Computed properties of Fe6AlGa (P-6m2)

This crystal was built from Ti3Ga (P63/mmc) by making a 1 + 1 superlattice of Ga and Al (0001) planes, then replacing Ti by Fe.

How was it computed?
GPAW relaxed the cell in PBEsol, with GPAW's PBE PAW data sets, plane waves to 550 eV, Gaussian smearing of 0.1 eV. A copy was also relaxed with the machine-learned potential PET-OMat-S.

Computing times, on virtual CPUs of a shared server
Method | k-points | One run
PBEsol (GPAW) | 7×7×8 | 1.7 min on 4 CPUs
PET-OMat-S | n/a | under 1 s on 1 CPU
One run is the wall time to compute the 8-atom cell from scratch, at fixed geometry with those k-points, plus any analysis of its bands, orbitals and charges, which differs between methods.

The density of states is a broadened average over interpolated bands, and can be 20% or more from the value at the Fermi level itself. The spins were started parallel, and another order may lie lower.

Where are the atoms?
{"space_group": "P-6m2 (No. 187)", "abc_angstrom": [5.125, 5.125, 4.136], "angles": [90, 90, 120], "sites": [["Fe", "3k", 0.3197, 0.1598, 0.5], ["Fe", "3j", 0.1604, 0.3208, 0], ["Al", "1d", 0.3333, 0.6667, 0.5], ["Ga", "1e", 0.6667, 0.3333, 0]]}

What is known of its stability?
At 0 K, PET-OMat-S finds no imaginary vibration in a supercell of 64 atoms.

What does the calculation predict?
Property | PBEsol | PET-OMat-S
Formation energy (eV/atom) | −0.149 | −0.145
Spin moment per atom (μB) | 1.61 | n/a
Volume per atom (Å³) | 11.76 | 12.15
Bulk modulus (GPa) | n/a | 119
Density of states at E_F (states/eV per atom) | 0.69 | n/a

It has no band gap in PBEsol, and the states at the Fermi level are mainly Fe d.